Crystal record: CuInSiSe4 (I-4)

The starting structure is a calculated one, made by putting other elements into a structure from the Materials Project or the Crystallography Open Database and relaxing it with the learned potential PET-OMat.

r2SCAN: meta-GGA DFT (our DFT code), gave the structure
HSE06: hybrid DFT (VASP), relaxed for itself
PBEsol: plane-wave DFT (our DFT code), relaxed for itself

Computing times, on virtual CPUs of a shared AMD EPYC server
Method | k-points | One run
r2SCAN (our DFT code) | 6×6×6 | 72 s on 1 CPU
PBEsol (our DFT code) | 6×6×6 | 39 s on 1 CPU
TPSS (VASP) | 6×6×6 | not given
MS0 (VASP) | 6×6×6 | not given
DD-RSH-CAM (VASP) | 4×4×4 | not given
HSE06 (VASP) | 3×3×3 | not given
One run is the wall time to compute the 7-atom cell from scratch, at fixed geometry with those k-points, plus any analysis of its bands, orbitals and charges, which differs between methods. One run of DD-RSH-CAM (VASP) leaves out the run for its permittivity. Semilocal runs correct the energies, forces and stresses of HSE06 (VASP) for a coarse k-mesh, and a single run's time leaves them out.

The HSE06 k-mesh is coarse, which can put its gap about 0.05 eV off.

The crystal is tetragonal (I-4). Its primitive cell in extended XYZ format, in Å:
7
Lattice="-2.9171 2.9171 5.1822 2.9171 -2.9171 5.1822 2.9171 2.9171 -5.1822" pbc="T T T"
Si 2.917 0 2.591
Cu 0 0 0
Se -1.482 1.604 6.622
Se 1.604 1.482 3.742
Se 4.4 1.313 1.44
Se 1.313 1.435 -1.44
In 0 0 5.182

In has 4 Se at 2.62 Å; Cu has 4 Se at 2.42 Å; Si has 4 Se at 2.29 Å.

Property | Method and value
Band gap (eV) | r2SCAN gives 1.42, HSE06 gives 2.24, PBEsol gives 1.02
Formation energy (eV/atom) | r2SCAN gives −0.541, HSE06 gives −0.563, PBEsol gives −0.412
Volume per atom (Å³) | r2SCAN gives 25.20, HSE06 gives 25.47, PBEsol gives 24.37
Mean static permittivity | r2SCAN gives 10.2
Bulk modulus (GPa) | PBEsol gives 38
Harmonic-mean electron mass (m_e) | r2SCAN gives 0.191, HSE06 gives 0.202, PBEsol gives 0.149

In r2SCAN the gap is direct; the valence edge is mainly Se p and Cu d.

At 0 K, r2SCAN finds no imaginary vibration at the zone centre.